Relaxed structures: Sr2Zr2P3Cl3

Hydrostatic pressure was applied to Sr2Zr2P3Cl3. The atoms and the lattice relaxed at each pressure.

Sr2Zr2P3Cl3 (Amm2), at 0.5 GPa, relaxed in PBE (Quantum ESPRESSO):
{"group": "Amm2", "cell": {"a": 6.139, "b": 6.218, "c": 12.897}, "sites": [["Cl", "2a", 0, 0, 0.8406], ["Cl", "4e", 0.5, 0.2463, 0.4193], ["P", "2b", 0.5, 0, 0.1852], ["P", "4d", 0, 0.1834, 0.5774], ["Sr", "2a", 0, 0, 0.2917], ["Sr", "2b", 0.5, 0, 0.633], ["Zr", "4c", 0.247, 0, 0.0281]]}

Sr2Zr2P3Cl3 (Amm2), at 1 GPa, relaxed in PBE (Quantum ESPRESSO):
{"group": "Amm2", "cell": {"a": 6.117, "b": 6.211, "c": 12.749}, "sites": [["Cl", "2a", 0, 0, 0.8384], ["Cl", "4e", 0.5, 0.2462, 0.4176], ["P", "2b", 0.5, 0, 0.1863], ["P", "4d", 0, 0.1827, 0.5766], ["Sr", "2a", 0, 0, 0.2959], ["Sr", "2b", 0.5, 0, 0.6358], ["Zr", "4c", 0.2472, 0, 0.0276]]}

Sr2Zr2P3Cl3 (Amm2), at 2 GPa, relaxed in PBE (Quantum ESPRESSO):
{"group": "Amm2", "cell": {"a": 6.075, "b": 6.196, "c": 12.537}, "sites": [["Cl", "2a", 0, 0, 0.8354], ["Cl", "4e", 0.5, 0.2459, 0.4149], ["P", "2b", 0.5, 0, 0.1877], ["P", "4d", 0, 0.1817, 0.5757], ["Sr", "2a", 0, 0, 0.3015], ["Sr", "2b", 0.5, 0, 0.6405], ["Zr", "4c", 0.2476, 0, 0.0269]]}
